Relaxed structures: Sr3Ru2SnO9

Biaxial strain was applied to Sr3Ru2SnO9 in the (110) plane. Positive strain is tensile. The atoms and the rest of the lattice relaxed, so that the only stress is the imposed one.

Sr3Ru2SnO9 (P4/mmm), spin-polarized, unstable to distortion according to a learned potential, relaxed in PBE (VASP):
{"group": "P4/mmm", "cell": {"a": 4.019, "c": 12.074}, "sites": [["O", "1b", 0, 0, 0.5], ["O", "2f", 0, 0.5, 0], ["O", "2g", 0, 0, 0.1728], ["O", "4i", 0, 0.5, 0.3364], ["Ru", "2g", 0, 0, 0.3379], ["Sn", "1a", 0, 0, 0], ["Sr", "1d", 0.5, 0.5, 0.5], ["Sr", "2h", 0.5, 0.5, 0.1758]]}

Sr3Ru2SnO9 (P4/mmm), -2% biaxial strain in the (110) plane, spin-polarized, relaxed in PBE (VASP):
{"group": "Cmmm", "cell": {"a": 5.57, "b": 5.772, "c": 11.833}, "sites": [["O", "2d", 0, 0, 0.5], ["O", "4e", 0.25, 0.25, 0], ["O", "4k", 0, 0, 0.1721], ["O", "8m", 0.25, 0.25, 0.3361], ["Ru", "4k", 0, 0, 0.3375], ["Sn", "2a", 0, 0, 0], ["Sr", "2c", 0, 0.5, 0.5], ["Sr", "4l", 0, 0.5, 0.1748]]}

Sr3Ru2SnO9 (P4/mmm), -1% biaxial strain in the (110) plane, spin-polarized, relaxed in PBE (VASP):
{"group": "Cmmm", "cell": {"a": 5.627, "b": 5.727, "c": 11.954}, "sites": [["O", "2d", 0, 0, 0.5], ["O", "4e", 0.25, 0.25, 0], ["O", "4k", 0, 0, 0.1724], ["O", "8m", 0.25, 0.25, 0.3362], ["Ru", "4k", 0, 0, 0.3377], ["Sn", "2a", 0, 0, 0], ["Sr", "2c", 0, 0.5, 0.5], ["Sr", "4l", 0, 0.5, 0.1753]]}

Sr3Ru2SnO9 (P4/mmm), +1% biaxial strain in the (110) plane, spin-polarized, relaxed in PBE (VASP):
{"group": "Cmmm", "cell": {"a": 5.642, "b": 5.74, "c": 12.195}, "sites": [["O", "2d", 0, 0, 0.5], ["O", "4e", 0.25, 0.25, 0], ["O", "4k", 0, 0, 0.1733], ["O", "8m", 0.25, 0.25, 0.3367], ["Ru", "4k", 0, 0, 0.3382], ["Sn", "2a", 0, 0, 0], ["Sr", "2c", 0, 0.5, 0.5], ["Sr", "4l", 0, 0.5, 0.1765]]}

Sr3Ru2SnO9 (P4/mmm), +2% biaxial strain in the (110) plane, spin-polarized, relaxed in PBE (VASP):
{"group": "Cmmm", "cell": {"a": 5.601, "b": 5.797, "c": 12.316}, "sites": [["O", "2d", 0, 0, 0.5], ["O", "4e", 0.25, 0.25, 0], ["O", "4k", 0, 0, 0.1738], ["O", "8m", 0.25, 0.25, 0.3369], ["Ru", "4k", 0, 0, 0.3384], ["Sn", "2a", 0, 0, 0], ["Sr", "2c", 0, 0.5, 0.5], ["Sr", "4l", 0, 0.5, 0.1772]]}

Sr3Ru2SnO9 (P4/mmm), +2% biaxial strain in the (110) plane, other dimensions held, spin-polarized, relaxed in PBE (VASP):
{"group": "Cmmm", "cell": {"a": 5.684, "b": 5.797, "c": 12.316}, "sites": [["O", "2d", 0, 0, 0.5], ["O", "4e", 0.25, 0.25, 0], ["O", "4k", 0, 0, 0.1737], ["O", "8m", 0.25, 0.25, 0.337], ["Ru", "4k", 0, 0, 0.3383], ["Sn", "2a", 0, 0, 0], ["Sr", "2c", 0, 0.5, 0.5], ["Sr", "4l", 0, 0.5, 0.1772]]}
